Relaxed structures: LaCuS2

The amount of Cd in LaCuS2 was varied, by putting it in place of one Cu atom in cells of 32 and 16 atoms. In each cell the atoms and the lattice relaxed.

LaCuS2 (P21/c), relaxed in r2SCAN+D3(BJ)-ATM:
{"group": "P2_1/c", "cell": {"a": 6.577, "b": 7.285, "c": 6.894, "beta": 98.05}, "sites": [["Cu", "4e", 0.4269, 0.161, 0.9486], ["La", "4e", 0.1893, 0.5536, 0.8013], ["S", "4e", 0.0927, 0.2258, 0.9991], ["S", "4e", 0.4136, 0.6159, 0.2249]]}

Cd substituting for Cu in LaCuS2 (P21/c), 12.5% Cd, relaxed in r2SCAN:
32
Lattice="-5.5632 -0.0417 -7.0978 6.5783 7.3744 0.071 6.626 -7.4173 -0.055" pbc="T T T"
S 1.587 -5.804 -7.103
S 0.479 -1.684 -7.084
Cu -1.801 -1.412 -7.087
Cu -2.759 1.349 -7.068
S 1.562 1.681 -7.026
S 3.588 4.571 -5.696
La -0.323 -4.073 -5.626
S 3.559 -2.775 -5.611
La -0.458 3.295 -5.572
La 8.551 -0.477 -4.978
S -2.023 0.883 -4.98
La 2.026 -0.393 -4.932
S 4.572 1.084 -4.733
Cu 3.425 -5.046 -3.768
S -0.044 -2.044 -3.582
S 6.493 -2.02 -3.558
Cu 4.27 4.978 -3.586
S 7.754 1.943 -3.469
S 1.079 2.002 -3.485
Cu 4.231 -2.528 -3.363
Cu 3.331 2.39 -3.421
S 9.696 -1.165 -2.244
S 3.044 -0.964 -2.111
La -0.921 0.332 -2.133
La 5.639 0.38 -2.075
S 4.217 -4.496 -1.69
La 7.973 -3.374 -1.461
La 8.04 4.068 -1.41
S 4.009 2.749 -1.301
Cd 9.561 0.997 -0.269
Cu 10.342 -1.502 -0.01
S 5.996 5.658 0.026

Cd substituting for Cu in LaCuS2 (P21/c), 12.5% Cd, relaxed in PBEsol:
32
Lattice="-5.4707 -0.0405 -6.9664 6.4474 7.2776 0.0858 6.485 -7.3122 -0.0291" pbc="T T T"
S 1.553 -5.736 -6.959
S 0.425 -1.652 -6.925
Cu 4.615 -1.544 -6.902
S 1.507 1.66 -6.862
Cu -1.83 -1.276 -6.789
La -0.331 -4.023 -5.511
La -0.467 3.254 -5.463
S 3.465 4.45 -5.51
S 3.403 -2.806 -5.435
S -1.946 0.812 -4.96
La 8.368 -0.464 -4.849
La 1.958 -0.388 -4.817
S 4.508 0.994 -4.654
Cu 3.37 -4.911 -3.794
S -0.065 -2.029 -3.497
S 6.33 -1.983 -3.467
S 7.609 1.926 -3.368
S 1.059 1.98 -3.418
Cu 3.288 2.399 -3.442
Cu 4.145 4.839 -3.39
Cu 4.106 -2.464 -3.212
S 9.445 -1.088 -2.129
La -0.904 0.324 -2.104
S 2.927 -0.873 -1.977
La 5.525 0.382 -2.002
S 4.173 -4.394 -1.678
La 7.793 -3.329 -1.408
S 3.968 2.785 -1.327
La 7.885 4.022 -1.346
Cd 9.38 1.028 -0.26
Cu 2.797 1.27 -0.115
S 5.859 5.595 0.045

Cd substituting for Cu in LaCuS2 (P21/c), 12.5% Cd, relaxed in r2SCAN+D3(BJ)-ATM:
32
Lattice="-5.5312 -0.0426 -7.0514 6.5282 7.3439 0.0814 6.5689 -7.3811 -0.0409" pbc="T T T"
S 1.574 -5.784 -7.05
S 0.449 -1.671 -7.022
Cu 4.7 -1.542 -7.011
S 1.538 1.673 -6.962
Cu -1.829 -1.333 -6.946
La -0.327 -4.061 -5.584
S 3.531 4.52 -5.609
S 3.487 -2.8 -5.527
La -0.46 3.279 -5.532
S -1.988 0.848 -4.991
La 8.473 -0.473 -4.923
La 1.993 -0.394 -4.888
S 4.551 1.042 -4.708
Cu 3.407 -4.981 -3.803
S -0.058 -2.044 -3.548
S 6.424 -2.006 -3.519
S 1.074 1.997 -3.461
Cu 4.212 4.913 -3.49
S 7.7 1.941 -3.425
Cu 3.321 2.409 -3.447
Cu 4.176 -2.507 -3.282
S 9.59 -1.127 -2.188
La -0.911 0.33 -2.124
S 2.99 -0.919 -2.04
La 5.596 0.385 -2.044
S 4.197 -4.461 -1.689
La 7.897 -3.356 -1.437
La 7.975 4.058 -1.376
S 3.998 2.774 -1.323
Cd 9.49 1.007 -0.267
Cu 2.815 1.322 -0.05
S 5.938 5.642 0.04

Cd substituting for Cu in LaCuS2 (P21/c), 12.5% Cd, relaxed in HSE06:
32
Lattice="-5.5859 -0.0393 -7.0651 6.6158 7.3544 0.0599 6.6647 -7.3981 -0.0615" pbc="T T T"
S 1.575 -5.768 -7.077
S 0.533 -1.699 -7.067
Cu 4.846 -1.55 -7.045
Cu -1.763 -1.429 -7.027
S 1.555 1.681 -7.006
S 3.609 4.536 -5.667
La -0.333 -4.065 -5.606
S 3.584 -2.802 -5.578
La -0.46 3.282 -5.554
La 8.62 -0.467 -4.969
S -2.026 0.866 -4.967
La 2.054 -0.401 -4.917
S 4.613 1.045 -4.752
Cu 3.417 -4.995 -3.816
S -0.001 -2.022 -3.569
S 6.574 -2.012 -3.553
Cu 4.338 5.002 -3.561
S 7.768 1.935 -3.464
S 1.057 1.981 -3.473
Cu 3.327 2.349 -3.449
Cu 4.296 -2.476 -3.334
S 9.748 -1.127 -2.239
S 3.064 -0.936 -2.092
La -0.936 0.336 -2.12
La 5.665 0.377 -2.081
S 4.206 -4.517 -1.657
La 8.049 -3.364 -1.465
La 8.095 4.066 -1.411
S 4.045 2.767 -1.323
Cd 9.556 0.995 -0.31
Cu 2.795 1.408 -0.002
S 6.06 5.639 0.022

Cd substituting for Cu in LaCuS2 (P21/c), 25% Cd, relaxed in r2SCAN:
16
Lattice="-6.5795 0.0423 0.0012 1.0429 -0.1365 -7.1708 0.0457 -7.4625 -0.1353" pbc="T T T"
S -5.036 -5.824 -7.204
S -2.992 -2.827 -5.78
La -0.356 -4.131 -5.679
La -4.58 -0.439 -5.006
S -1.983 -6.425 -4.935
Cu -3.208 -5.042 -3.684
S -5.436 -5.454 -3.605
Cu -2.336 -2.567 -3.567
S -0.074 -2.051 -3.632
La -0.895 -7.113 -2.261
S -3.506 -1.104 -2.268
S -2.403 -4.493 -1.648
La -5.185 -3.332 -1.535
Cd -3.612 -6.402 -0.377
Cu -2.826 -1.431 -0.056
S -0.542 -1.68 -0.032

Cd substituting for Cu in LaCuS2 (P21/c), 25% Cd, relaxed in PBEsol:
16
Lattice="-6.4334 0.0377 -0.016 1.001 -0.1343 -7.0595 0.0398 -7.3736 -0.1332" pbc="T T T"
S -4.956 -5.765 -7.105
S 0.461 -1.786 -7.088
S -2.989 -2.843 -5.674
La -0.361 -4.078 -5.586
S -1.91 -6.405 -4.888
La -4.493 -0.434 -4.943
Cu -3.113 -4.98 -3.687
S -5.314 -5.393 -3.562
S -0.096 -2.026 -3.583
Cu -2.322 -2.56 -3.465
La -0.872 -7.039 -2.229
S -3.473 -1.049 -2.219
S -2.302 -4.385 -1.667
La -5.085 -3.303 -1.534
Cd -3.516 -6.281 -0.398
Cu -2.799 -1.433 -0.041

Cd substituting for Cu in LaCuS2 (P21/c), 25% Cd, relaxed in r2SCAN+D3(BJ)-ATM:
16
Lattice="-6.5236 0.0399 -0.0095 1.0223 -0.1389 -7.1316 0.0426 -7.4369 -0.1379" pbc="T T T"
S -5.008 -5.813 -7.176
S -2.999 -2.846 -5.738
La -0.357 -4.121 -5.648
La -4.551 -0.443 -4.99
S -1.953 -6.43 -4.931
Cu -3.167 -5.019 -3.704
S -5.387 -5.438 -3.595
S -0.088 -2.046 -3.618
Cu -2.337 -2.579 -3.519
La -0.885 -7.092 -2.255
S -3.5 -1.083 -2.25
S -2.365 -4.455 -1.665
La -5.153 -3.323 -1.541
Cd -3.575 -6.365 -0.397
S -0.544 -1.668 -0.032
Cu -2.823 -1.427 -0.042

Cd substituting for Cu in LaCuS2 (P21/c), 25% Cd, relaxed in HSE06:
16
Lattice="-6.6113 0.0411 0.0064 1.0537 -0.1305 -7.1468 0.0449 -7.4401 -0.1292" pbc="T T T"
S -5.068 -5.8 -7.178
La -0.362 -4.118 -5.659
S -3.007 -2.844 -5.749
La -4.591 -0.437 -4.987
S -1.983 -6.427 -4.929
Cu -3.246 -5.034 -3.692
S -5.494 -5.442 -3.584
S -0.038 -2.035 -3.617
Cu -2.315 -2.522 -3.539
La -0.905 -7.093 -2.248
S -3.53 -1.066 -2.246
S -2.431 -4.485 -1.622
La -5.193 -3.314 -1.52
Cd -3.665 -6.364 -0.383
S -0.514 -1.683 -0.031
Cu -2.813 -1.441 -0.023
